Relaxed structures: Cu2GeSe3

In Cu2GeSe3, one Se atom in 15 (next to 3 Cu and 1 Ge) was replaced by P, Sb or Bi. All runs used one cell of 30 atoms, in which the atoms and the lattice relaxed.

Cu2GeSe3 (Imm2), relaxed in r2SCAN+D3(BJ)-ATM:
{"group": "Imm2", "cell": {"a": 3.962, "b": 11.681, "c": 5.519}, "sites": [["Cu", "4d", 0, 0.333, 0.0003], ["Ge", "2a", 0, 0, 0.9705], ["Se", "2b", 0, 0.5, 0.7458], ["Se", "4d", 0, 0.1702, 0.7378]]}

P substituting for Se (next to 3 Cu and 1 Ge) in Cu2GeSe3 (Imm2), 1 in 15, relaxed in r2SCAN:
30
Lattice="5.8967 5.8545 2.7767 5.8965 -5.8571 2.7825 7.8616 0.0028 -5.5581" pbc="T T T"
Se 9.826 0.001 -4.181
Cu 9.826 2.095 -2.862
Cu 9.839 -1.97 -2.77
Cu 13.867 -1.976 -2.692
P 15.722 -2.043 -1.477
Se 7.882 1.996 -1.462
Se 11.774 2.002 -1.471
Se 7.862 -1.991 -1.447
Se 11.816 -1.98 -1.449
Se 15.722 1.974 -1.43
Ge 15.723 -0.126 -0.282
Ge 3.93 0.006 -0.158
Ge 7.861 0.005 -0.157
Ge 11.808 0.018 -0.154
Cu 7.863 -3.899 0.001
Cu 11.794 -3.883 0
Cu 7.85 3.904 -0.02
Cu 11.796 3.907 -0.024
Se 5.894 -3.859 1.342
Se 9.83 -3.849 1.343
Se 17.676 0.012 1.349
Se 5.879 3.867 1.319
Se 9.823 3.869 1.323
Se 5.891 -0.023 1.392
Se 9.828 -0.022 1.383
Se 13.777 0.008 1.35
Cu 5.904 1.968 2.772
Cu 9.819 1.96 2.77
Cu 9.717 -1.969 2.869
Ge 11.78 0 5.407

P substituting for Se (next to 3 Cu and 1 Ge) in Cu2GeSe3 (Imm2), 1 in 15, relaxed in HSE06:
30
Lattice="5.8556 5.8848 2.8224 5.8535 -5.8856 2.8285 7.8038 0.0042 -5.646" pbc="T T T"
Se 9.755 0.01 -4.297
Cu 9.75 2.117 -2.872
Cu 9.782 -1.967 -2.82
Cu 13.782 -1.975 -2.75
Se 11.692 1.981 -1.456
Se 7.816 -1.979 -1.442
Se 11.751 -1.968 -1.444
P 15.606 -2.035 -1.447
Se 7.814 1.98 -1.446
Se 15.612 1.967 -1.422
Ge 15.612 -0.108 -0.286
Ge 3.898 0.003 -0.18
Ge 7.807 0 -0.177
Ge 11.726 0.013 -0.168
Cu 7.804 -3.928 -0.003
Cu 11.704 -3.908 -0.005
Cu 7.778 3.933 -0.015
Cu 11.715 3.934 -0.023
Se 13.672 0.007 1.334
Se 17.552 0.013 1.335
Se 5.852 -3.902 1.395
Se 9.757 -3.892 1.398
Se 5.849 -0.017 1.354
Se 9.759 -0.02 1.352
Se 5.815 3.912 1.375
Se 9.747 3.913 1.372
Cu 5.867 1.974 2.821
Cu 9.749 1.963 2.814
Cu 9.635 -1.972 2.903
Ge 11.696 0.004 5.484

Sb substituting for Se (next to 3 Cu and 1 Ge) in Cu2GeSe3 (Imm2), 1 in 15, relaxed in r2SCAN:
30
Lattice="5.9773 5.9144 2.7945 5.9774 -5.9075 2.7799 7.9707 -0.0069 -5.5763" pbc="T T T"
Se 9.944 -0.054 -4.226
Cu 13.967 1.987 -2.764
Cu 9.947 -1.961 -2.724
Cu 9.965 1.86 -2.725
Sb 15.94 -2.157 -1.58
Se 11.959 2.033 -1.462
Se 11.971 -5.87 -1.417
Se 7.943 -1.986 -1.442
Se 11.936 -1.979 -1.417
Se 7.996 2.008 -1.423
Se 15.934 2.057 -1.403
Ge 3.976 0.008 -0.169
Ge 15.951 0.004 -0.194
Ge 7.951 -0.001 -0.119
Ge 12.002 0.051 -0.129
Cu 7.955 -3.909 -0.002
Cu 12.005 -3.913 0.007
Cu 7.999 3.954 -0.006
Cu 11.951 3.963 -0.015
Se 5.941 -3.935 1.283
Se 9.979 -3.921 1.267
Se 6.015 3.893 1.335
Se 9.975 3.914 1.34
Se 5.917 0.008 1.4
Se 9.984 0.008 1.37
Se 13.989 0.037 1.393
Cu 5.832 -2.003 2.696
Cu 10.098 -1.993 2.685
Cu 9.904 1.986 2.778
Ge 11.927 -0.001 5.413

Sb substituting for Se (next to 3 Cu and 1 Ge) in Cu2GeSe3 (Imm2), 1 in 15, relaxed in HSE06:
30
Lattice="5.91 5.9459 2.8435 5.9087 -5.9425 2.8387 7.8764 -0.0013 -5.6765" pbc="T T T"
Se 9.841 -0.05 -4.348
Cu 9.866 -1.959 -2.761
Cu 9.845 1.885 -2.769
Cu 13.816 1.999 -2.8
Sb 15.749 -2.169 -1.564
Se 11.839 -5.901 -1.474
Se 7.865 -1.975 -1.433
Se 11.841 -1.964 -1.392
Se 7.898 1.991 -1.4
Se 11.822 2.007 -1.444
Se 15.753 2.057 -1.377
Ge 3.932 0.006 -0.198
Ge 7.864 -0.004 -0.153
Ge 15.764 0.003 -0.215
Ge 11.863 0.051 -0.144
Cu 7.854 -3.94 -0.004
Cu 11.87 -3.948 0.012
Cu 7.874 3.989 0.005
Cu 11.818 3.992 -0.02
Se 9.856 -3.973 1.332
Se 5.871 -3.988 1.352
Se 5.864 0.021 1.364
Se 9.862 0.015 1.352
Se 13.802 0.035 1.386
Se 5.901 3.943 1.408
Se 9.851 3.961 1.391
Cu 5.771 -1.995 2.711
Cu 9.975 -1.993 2.709
Cu 9.781 1.995 2.831
Ge 11.795 0 5.51

Bi substituting for Se (next to 3 Cu and 1 Ge) in Cu2GeSe3 (Imm2), 1 in 15, relaxed in r2SCAN:
30
Lattice="6.0177 5.9259 2.7945 6.0163 -5.9145 2.7732 8.0237 -0.0091 -5.5699" pbc="T T T"
Se 9.998 -0.06 -4.231
Cu 10.01 -1.948 -2.704
Cu 10.03 1.776 -2.654
Cu 14.065 1.987 -2.742
Bi 16.045 -2.221 -1.639
Se 12.042 2.053 -1.46
Se 12.046 -5.865 -1.415
Se 7.991 -1.976 -1.443
Se 12.005 -1.971 -1.397
Se 8.045 2.015 -1.41
Se 16.041 2.077 -1.392
Ge 3.996 0.005 -0.164
Ge 16.065 0.017 -0.192
Ge 8.002 0 -0.097
Ge 12.099 0.072 -0.111
Cu 8.007 -3.906 -0.014
Cu 12.089 -3.915 0.017
Cu 8.061 3.971 0.001
Cu 12.028 3.985 -0.007
Se 10.041 -3.934 1.248
Se 5.98 -3.951 1.261
Se 6.071 3.897 1.342
Se 10.044 3.925 1.34
Se 5.936 0.018 1.401
Se 10.063 0.023 1.367
Se 14.107 0.047 1.392
Cu 5.768 -2.011 2.632
Cu 10.261 -1.994 2.62
Cu 9.96 1.999 2.783
Ge 11.993 0.002 5.412

Bi substituting for Se (next to 3 Cu and 1 Ge) in Cu2GeSe3 (Imm2), 1 in 15, relaxed in r2SCAN+D3(BJ)-ATM:
30
Lattice="5.9829 5.9018 2.7793 5.9818 -5.8917 2.7603 7.9826 -0.0081 -5.553" pbc="T T T"
Se 9.947 -0.064 -4.216
Cu 9.963 -1.94 -2.694
Cu 9.976 1.776 -2.659
Cu 13.993 1.978 -2.738
Bi 15.957 -2.214 -1.651
Se 11.978 2.049 -1.464
Se 11.977 -5.843 -1.413
Se 7.95 -1.968 -1.44
Se 11.947 -1.963 -1.39
Se 8.005 2.008 -1.406
Se 15.955 2.069 -1.389
Ge 3.974 0.005 -0.163
Ge 15.973 0.011 -0.2
Ge 7.959 0.001 -0.101
Ge 12.034 0.078 -0.118
Cu 7.961 -3.889 -0.016
Cu 12.027 -3.904 0.013
Cu 8.011 3.957 -0.002
Cu 11.961 3.97 -0.015
Se 9.986 -3.921 1.236
Se 5.945 -3.938 1.252
Se 6.031 3.878 1.336
Se 9.988 3.908 1.329
Se 5.909 0.022 1.394
Se 10.009 0.026 1.355
Se 14.024 0.047 1.383
Cu 5.722 -2.006 2.608
Cu 10.206 -1.987 2.594
Cu 9.897 1.99 2.764
Ge 11.922 -0.001 5.388

Bi substituting for Se (next to 3 Cu and 1 Ge) in Cu2GeSe3 (Imm2), 1 in 15, relaxed in HSE06:
30
Lattice="5.9331 5.9588 2.8434 5.9315 -5.9557 2.84 7.9079 -0.0004 -5.6796" pbc="T T T"
Se 9.876 -0.063 -4.357
Cu 13.877 2 -2.785
Cu 9.911 -1.956 -2.74
Cu 9.884 1.813 -2.725
Bi 15.808 -2.233 -1.632
Se 11.888 -5.902 -1.47
Se 7.894 -1.967 -1.432
Se 11.886 -1.959 -1.365
Se 7.932 1.997 -1.387
Se 11.872 2.022 -1.444
Se 15.815 2.074 -1.363
Ge 3.943 0.006 -0.199
Ge 15.829 0.009 -0.219
Ge 7.893 -0.003 -0.141
Ge 11.923 0.072 -0.132
Cu 11.927 -3.958 0.027
Cu 7.883 -3.939 -0.013
Cu 7.907 4.009 0.01
Cu 11.863 4.015 -0.018
Se 5.894 -4.01 1.342
Se 9.891 -3.99 1.321
Se 9.908 0.032 1.349
Se 5.869 0.031 1.366
Se 13.869 0.043 1.392
Se 5.93 3.949 1.42
Se 9.893 3.975 1.392
Cu 5.678 -2.001 2.646
Cu 10.117 -1.991 2.64
Cu 9.807 2.01 2.84
Ge 11.831 -0.001 5.519
